Computed properties of Ce2U2B3C5 (Pmm2)

This crystal was built from U4B3C5 (Pmm2) by replacing 50% of the U by Ce in an ordered pattern.

We optimised the atoms and lattice with plane-wave r2SCAN in our DFT code, keeping the symmetry. We then ran the hybrid HSE06 (our DFT code) on the result. For comparison we relaxed it with PBEsol (our DFT code) and the machine-learned potential SevenNet-0.

Computing times, on virtual CPUs of a shared Intel Xeon server
Method | k-points | One run
r2SCAN (our DFT code) | 9×8×3 | 1.8 min on 4 CPUs
r2SCAN (VASP) | 9×8×3 | not given
PBEsol (our DFT code) | 9×8×3 | 2.7 min on 1 CPU
MS-B86bl (VASP) | 9×8×3 | not given
SCAN (VASP) | 9×8×3 | not given
HSE06 (our DFT code) | 9×8×3 | 3.3 min on 16 CPUs
SevenNet-0 | n/a | under 1 s on 1 CPU
One run is the wall time to compute the 12-atom cell from scratch, at fixed geometry with those k-points, plus any analysis of its bands, orbitals and charges, which differs between methods.

The formation energy's elemental references include diamond-cubic C. Spin-orbit coupling is left out of the properties listed below, though it is strong in a 5f shell. Spin-orbit coupling splits 5f bands by about 1 eV, so the gaps, masses and densities of states of a method without it are rough. HSE06 tends to make a metal's bands too wide and its moments too large, so a GGA is often nearer to measurement. The density of states is a broadened average over interpolated bands, and can be 20% or more from the value at the Fermi level itself.

The crystal is orthorhombic (Pmm2). Its primitive cell in POSCAR format:
Ce2U2B3C5
1.0
3.3025 0 0
0 3.7186 0
0 0 12.0031
B C U Ce
3 5 2 2
Direct
0 0.5 0.9644
0.5 0.5 0.035
0.5 0 0.5309
0 0 0.3395
0 0.5 0.8313
0.5 0.5 0.1643
0.5 0 0.6587
0 0 0.4627
0 0 0.1454
0 0.5 0.6405
0.5 0.5 0.3656
0.5 0 0.8617

Property | r2SCAN | HSE06 | PBEsol | SevenNet-0
Formation energy (eV/atom) | −0.446 | n/a | −0.345 | −0.418
Volume per atom (Å³) | 12.28 | n/a | 11.91 | 12.20
Bulk modulus (GPa) | n/a | n/a | n/a | 147
Density of states within 0.4 eV of E_F (states/eV per atom) | 0.78 | 0.38 | 0.82 | n/a

It has no band gap in r2SCAN, and the states at the Fermi level are mainly U f. It has none in HSE06 either.

At 0 K, SevenNet-0 finds no imaginary vibration in a supercell of 48 atoms.